Crystal record: Ba3SrCa2 (P4/mmm)

The starting structure is a calculated one from the Alexandria database (agm005586478).

Method
We optimised the atoms and lattice with plane-wave r2SCAN in VASP, keeping the symmetry. We then ran the hybrid HSE06 (VASP) on the result. For comparison we relaxed it with PBEsol (GPAW) and the machine-learned potential PET-OMat-S.

Computing times, on virtual CPUs of a shared Intel Xeon server
Method | k-points | One run
r2SCAN (VASP) | 7×7×3 | not given
r2SCAN (GPAW) | 7×7×3 | 10 min on 8 CPUs
PBEsol (GPAW) | 7×7×3 | 2.3 min on 2 CPUs
HSE06 (VASP) | 6×6×4 | not given
PET-OMat-S | n/a | under 1 s on 1 CPU
One run is the wall time to compute the 6-atom cell from scratch, at fixed geometry with those k-points, plus any analysis of its bands, orbitals and charges, which differs between methods. HSE06 (VASP) takes its exact exchange from every second k-point along each axis.

HSE06 tends to make a metal's bands too wide and its moments too large, so a GGA is often nearer to measurement. The density of states is a broadened average over interpolated bands, and can be 20% or more from the value at the Fermi level itself.

Structure
The crystal is tetragonal (P4/mmm). Its primitive cell in JSON:
{"lattice_angstrom": [[4.8636, 0.0, 0.0], [0.0, 4.8636, 0.0], [0.0, 0.0, 14.3468]], "species": ["Ca", "Ca", "Sr", "Ba", "Ba", "Ba"], "fractional": [[0.5, 0.5, 0.1625], [0.5, 0.5, 0.8375], [0.5, 0.5, 0.5], [0.0, 0.0, 0.0], [0.0, 0.0, 0.3231], [0.0, 0.0, 0.6769]]}

Stability
At 0 K, PBEsol finds no imaginary vibration at the zone centre. In r2SCAN it is unstable against its elements.

Properties
Formation energy (eV/atom): r2SCAN gives 0.034, PBEsol gives 0.022, PET-OMat-S gives 0.023
Volume per atom (Å³): r2SCAN gives 56.56, PBEsol gives 51.40, PET-OMat-S gives 55.20
Bulk modulus (GPa): PBEsol gives 12, PET-OMat-S gives 10
Density of states at E_F (states/eV per atom): r2SCAN gives 1.62, HSE06 gives 1.19, PBEsol gives 1.59
Shear modulus (GPa): PBEsol gives 6, PET-OMat-S gives 6
Highest phonon at Γ (cm⁻¹): PBEsol gives 126, PET-OMat-S gives 124

It has no band gap in r2SCAN, and the states at the Fermi level are mainly Ba d and Ca d. It has none in HSE06 either.